Relaxed structures: VSO5

In VSO5, the spins of the V atoms were started parallel, alternating in sign from one plane of V to the next, or absent. The atoms, the lattice and the sizes of the moments relaxed in each state.

VSO5 (P4/n), spins ferromagnetic, relaxed in PBEsol (GPAW):
{"group": "P4/n", "origin": 2, "cell": {"a": 6.26, "c": 4.082}, "sites": [["O", "2c", 0.25, 0.25, 0.7722], ["O", "8g", 0.0612, 0.7145, 0.7144], ["S", "2b", 0.25, 0.75, 0.5], ["V", "2c", 0.25, 0.25, 0.3825]]}

VSO5 (P4/n), spins alternating (100) planes, relaxed in PBEsol (GPAW):
{"group": "P4/n", "origin": 2, "cell": {"a": 6.26, "c": 4.085}, "sites": [["O", "2c", 0.25, 0.25, 0.2276], ["O", "8g", 0.0612, 0.7854, 0.2857], ["S", "2b", 0.25, 0.75, 0.5], ["V", "2c", 0.25, 0.25, 0.6168]]}

VSO5 (P4/n), no spin, relaxed in PBEsol (GPAW):
{"group": "P4/n", "origin": 2, "cell": {"a": 6.283, "c": 4.09}, "sites": [["O", "2c", 0.25, 0.25, 0.7667], ["O", "8g", 0.0601, 0.7499, 0.7165], ["S", "2b", 0.25, 0.75, 0.5], ["V", "2c", 0.25, 0.25, 0.3773]]}
